Relaxed structures: GeO2

A uniaxial stress strained GeO2 along [001]. Positive strain is tensile. The atoms and the rest of the lattice relaxed, so that the only stress is the imposed one.

GeO2 (I-42d), relaxed in r2SCAN-L (VASP):
{"group": "I-42d", "cell": {"a": 5.051, "c": 7.479}, "sites": [["Ge", "4a", 0, 0, 0], ["O", "8d", 0.1557, 0.75, 0.125]]}

GeO2 (I-42d), -1.2% uniaxial strain along [001], relaxed in HSE06 (VASP):
{"group": "I-42d", "cell": {"a": 5.141, "c": 7.496}, "sites": [["Ge", "4a", 0, 0, 0], ["O", "8d", 0.1359, 0.75, 0.125]]}

GeO2 (I-42d), -1.2% uniaxial strain along [001], relaxed in PBEsol (Quantum ESPRESSO):
{"group": "I-42d", "cell": {"a": 5.1, "c": 7.405}, "sites": [["Ge", "4a", 0, 0, 0], ["O", "8d", 0.1519, 0.75, 0.125]]}

GeO2 (I-42d), -1.2% uniaxial strain along [001], relaxed in r2SCAN (VASP):
{"group": "I-42d", "cell": {"a": 5.084, "c": 7.442}, "sites": [["Ge", "4a", 0, 0, 0], ["O", "8d", 0.1492, 0.75, 0.125]]}

GeO2 (I-42d), -1.2% uniaxial strain along [001], relaxed in r2SCAN-L (VASP):
{"group": "I-42d", "cell": {"a": 5.084, "c": 7.389}, "sites": [["Ge", "4a", 0, 0, 0], ["O", "8d", 0.1548, 0.75, 0.125]]}

GeO2 (I-42d), +1.2% uniaxial strain along [001], relaxed in HSE06 (VASP):
{"group": "I-42d", "cell": {"a": 5.093, "c": 7.678}, "sites": [["Ge", "4a", 0, 0, 0], ["O", "8d", 0.1356, 0.75, 0.125]]}

GeO2 (I-42d), +1.2% uniaxial strain along [001], relaxed in PBEsol (Quantum ESPRESSO):
{"group": "I-42d", "cell": {"a": 5.049, "c": 7.584}, "sites": [["Ge", "4a", 0, 0, 0], ["O", "8d", 0.1522, 0.75, 0.125]]}

GeO2 (I-42d), +1.2% uniaxial strain along [001], relaxed in r2SCAN (VASP):
{"group": "I-42d", "cell": {"a": 5.03, "c": 7.623}, "sites": [["Ge", "4a", 0, 0, 0], ["O", "8d", 0.1497, 0.75, 0.125]]}

GeO2 (I-42d), +1.2% uniaxial strain along [001], relaxed in r2SCAN-L (VASP):
{"group": "I-42d", "cell": {"a": 5.019, "c": 7.569}, "sites": [["Ge", "4a", 0, 0, 0], ["O", "8d", 0.1566, 0.75, 0.125]]}

GeO2 (I-42d), +2.4% uniaxial strain along [001], relaxed in HSE06 (VASP):
{"group": "I-42d", "cell": {"a": 5.066, "c": 7.769}, "sites": [["Ge", "4a", 0, 0, 0], ["O", "8d", 0.1358, 0.75, 0.125]]}

GeO2 (I-42d), +2.4% uniaxial strain along [001], relaxed in PBEsol (Quantum ESPRESSO):
{"group": "I-42d", "cell": {"a": 5.022, "c": 7.674}, "sites": [["Ge", "4a", 0, 0, 0], ["O", "8d", 0.1525, 0.75, 0.125]]}

GeO2 (I-42d), +2.4% uniaxial strain along [001], relaxed in r2SCAN (VASP):
{"group": "I-42d", "cell": {"a": 5.002, "c": 7.714}, "sites": [["Ge", "4a", 0, 0, 0], ["O", "8d", 0.1502, 0.75, 0.125]]}

GeO2 (I-42d), +2.4% uniaxial strain along [001], relaxed in r2SCAN-L (VASP):
{"group": "I-42d", "cell": {"a": 4.982, "c": 7.658}, "sites": [["Ge", "4a", 0, 0, 0], ["O", "8d", 0.1579, 0.75, 0.125]]}

GeO2 (I-42d), +2.4% uniaxial strain along [001], other dimensions held, relaxed in HSE06 (VASP):
{"group": "I-42d", "cell": {"a": 5.122, "c": 7.769}, "sites": [["Ge", "4a", 0, 0, 0], ["O", "8d", 0.1296, 0.75, 0.125]]}

GeO2 (I-42d), +2.4% uniaxial strain along [001], other dimensions held, relaxed in PBEsol (Quantum ESPRESSO):
{"group": "I-42d", "cell": {"a": 5.075, "c": 7.674}, "sites": [["Ge", "4a", 0, 0, 0], ["O", "8d", 0.147, 0.75, 0.125]]}

GeO2 (I-42d), +2.4% uniaxial strain along [001], other dimensions held, relaxed in r2SCAN (VASP):
{"group": "I-42d", "cell": {"a": 5.059, "c": 7.714}, "sites": [["Ge", "4a", 0, 0, 0], ["O", "8d", 0.144, 0.75, 0.125]]}

GeO2 (I-42d), +2.4% uniaxial strain along [001], other dimensions held, relaxed in r2SCAN-L (VASP):
{"group": "I-42d", "cell": {"a": 5.05, "c": 7.658}, "sites": [["Ge", "4a", 0, 0, 0], ["O", "8d", 0.1507, 0.75, 0.125]]}
